Relaxed structures: Cr2GaC

In Cr2GaC, one C atom in 8 was replaced by O or Ge. All runs used one cell of 32 atoms, in which the atoms and the lattice relaxed.

O substituting for C in Cr2GaC (P63/mmc), 1 in 8, spin-polarized, relaxed in r2SCAN (doubtful: the cells may be in different spin or electronic states, so their differences needn't come from the stated change):
{"group": "P-3m1", "cell": {"a": 5.849, "c": 12.535}, "sites": [["C", "1b", 0, 0, 0.5], ["C", "3e", 0, 0.5, 0], ["C", "3f", 0, 0.5, 0.5], ["Cr", "2d", "1/3", "2/3", 0.0843], ["Cr", "2d", "1/3", "2/3", 0.4204], ["Cr", "6i", 0.167, 0.334, 0.5813], ["Cr", "6i", 0.1701, 0.3402, 0.9092], ["Ga", "2d", "1/3", "2/3", 0.7442], ["Ga", "6i", 0.1681, 0.3362, 0.253], ["O", "1a", 0, 0, 0]]}

O substituting for C in Cr2GaC (P63/mmc), 1 in 8, spin-polarized, relaxed in PBEsol:
{"group": "P-3m1", "cell": {"a": 5.682, "c": 12.355}, "sites": [["C", "1b", 0, 0, 0.5], ["C", "3e", 0, 0.5, 0], ["C", "3f", 0, 0.5, 0.5], ["Cr", "2d", "1/3", "2/3", 0.0855], ["Cr", "2d", "1/3", "2/3", 0.4155], ["Cr", "6i", "1/6", 0.3333, 0.5846], ["Cr", "6i", 0.169, 0.338, 0.9153], ["Ga", "2d", "1/3", "2/3", 0.7505], ["Ga", "6i", 0.1665, 0.333, 0.2504], ["O", "1a", 0, 0, 0]]}

Ge substituting for C in Cr2GaC (P63/mmc), 1 in 8, spin-polarized, relaxed in r2SCAN (doubtful: the cells may be in different spin or electronic states, so their differences needn't come from the stated change):
{"group": "P-3m1", "cell": {"a": 5.97, "c": 12.566}, "sites": [["C", "1b", 0, 0, 0.5], ["C", "3e", 0, 0.5, 0], ["C", "3f", 0, 0.5, 0.5], ["Cr", "2d", "1/3", "2/3", 0.0871], ["Cr", "2d", "1/3", "2/3", 0.422], ["Cr", "6i", 0.1662, 0.3323, 0.5786], ["Cr", "6i", 0.1869, 0.3737, 0.9042], ["Ga", "2d", "1/3", "2/3", 0.7376], ["Ga", "6i", 0.168, 0.3359, 0.255], ["Ge", "1a", 0, 0, 0]]}

Ge substituting for C in Cr2GaC (P63/mmc), 1 in 8, spin-polarized, relaxed in PBEsol:
{"group": "P-3m1", "cell": {"a": 5.773, "c": 12.448}, "sites": [["C", "1b", 0, 0, 0.5], ["C", "3e", 0, 0.5, 0], ["C", "3f", 0, 0.5, 0.5], ["Cr", "2d", "1/3", "2/3", 0.0853], ["Cr", "2d", "1/3", "2/3", 0.4179], ["Cr", "6i", 0.1663, 0.3325, 0.5825], ["Cr", "6i", 0.1918, 0.3836, 0.9032], ["Ga", "2d", "1/3", "2/3", 0.7368], ["Ga", "6i", 0.169, 0.3379, 0.2532], ["Ge", "1a", 0, 0, 0]]}
